Relaxed structures: LaCu3P2

Films of LaCu3P2 with (100) faces were cut to different thicknesses. Each has the bulk's composition, and bare surfaces. Indices refer to the conventional cell of the ordered crystal (C2/m). The in-plane lattice was held at the bulk's, and all atoms relaxed.

LaCu3P2 (C2/m), relaxed in r2SCAN:
{"group": "C2/m", "cell": {"a": 14.884, "b": 3.947, "c": 7.489, "beta": 116.33}, "sites": [["Cu", "4i", 0.0629, 0, 0.4036], ["Cu", "4i", 0.1016, 0.5, 0.6499], ["Cu", "4i", 0.1895, 0.5, 0.4359], ["La", "4i", 0.1359, 0, 0.0414], ["P", "4i", 0.0162, 0.5, 0.2284], ["P", "4i", 0.2044, 0, 0.7104]]}

The (100) surface of LaCu3P2 (C2/m), 6.6 Å film, relaxed in PBEsol:
12
Lattice="3.8882 0 0 0 7.3527 0 0 0 18.2607" pbc="T T F"
P 1.944 7.034 6.783
Cu 0 5.604 6.96
La 1.944 2.792 7.225
Cu 0 0.435 7.884
Cu 1.944 5.71 8.704
P 0 4.308 8.84
P 0 2.085 9.42
Cu 1.944 0.683 9.557
Cu 0 5.958 10.377
La 1.944 3.601 11.036
Cu 0 0.789 11.301
P 1.944 6.713 11.478

The (100) surface of LaCu3P2 (C2/m), 6.6 Å film, relaxed in r2SCAN:
12
Lattice="3.9461 0 0 0 7.4884 0 0 0 18.2607" pbc="T T F"
P 1.973 7.258 6.782
Cu 0 5.89 6.96
La 1.973 2.776 7.263
Cu 0 0.516 7.952
Cu 1.973 5.84 8.618
P 0 4.403 8.726
P 0 2.109 9.535
Cu 1.973 0.672 9.642
Cu 0 5.995 10.309
La 1.973 3.735 10.997
Cu 0 0.622 11.301
P 1.973 6.742 11.479

The (100) surface of LaCu3P2 (C2/m), 13.2 Å film, relaxed in PBEsol:
24
Lattice="3.8882 0 0 0 7.3527 0 0 0 24.8506" pbc="T T F"
P 1.944 7.153 6.667
Cu 0 5.732 6.796
La 1.944 2.755 7.329
Cu 0 0.334 8.074
Cu 1.944 5.84 8.584
P 0 4.549 8.792
P 0 2.093 9.462
Cu 1.944 0.721 9.794
Cu 0 6.257 10.399
La 1.944 3.738 11.063
Cu 0 1.125 11.608
P 1.944 6.738 11.673
Cu 1.944 1.113 13.243
P 0 2.853 13.177
La 0 5.853 13.788
Cu 1.944 3.333 14.451
Cu 0 1.516 15.057
P 1.944 0.145 15.389
P 1.944 5.042 16.059
Cu 0 3.751 16.267
Cu 1.944 1.903 16.777
La 0 6.836 17.521
Cu 1.944 3.859 18.055
P 0 2.438 18.184

The (100) surface of LaCu3P2 (C2/m), 19.8 Å film, relaxed in PBEsol:
36
Lattice="3.8882 0 0 0 7.3527 0 0 0 31.4405" pbc="T T F"
P 1.944 7.17 6.611
Cu 0 5.758 6.755
La 1.944 2.726 7.359
Cu 0 0.306 8.087
Cu 1.944 5.87 8.543
P 0 4.612 8.782
P 0 2.053 9.468
Cu 1.944 0.714 9.842
Cu 0 6.298 10.414
La 1.944 3.762 11.048
Cu 0 1.157 11.623
P 1.944 6.725 11.723
P 0 2.908 13.141
Cu 1.944 1.115 13.239
La 0 5.906 13.859
Cu 1.944 3.271 14.459
Cu 0 1.609 15.062
P 1.944 0.424 15.477
P 1.944 5.011 15.963
Cu 0 3.826 16.378
Cu 1.944 2.163 16.981
La 0 6.881 17.581
Cu 1.944 4.32 18.202
P 0 2.526 18.3
P 1.944 6.062 19.717
Cu 0 4.277 19.818
La 1.944 1.672 20.392
Cu 0 6.489 21.027
Cu 1.944 4.721 21.598
P 0 3.381 21.973
P 0 0.823 22.658
Cu 1.944 6.917 22.897
Cu 0 5.128 23.354
La 1.944 2.708 24.082
Cu 0 7.029 24.685
P 1.944 5.617 24.83
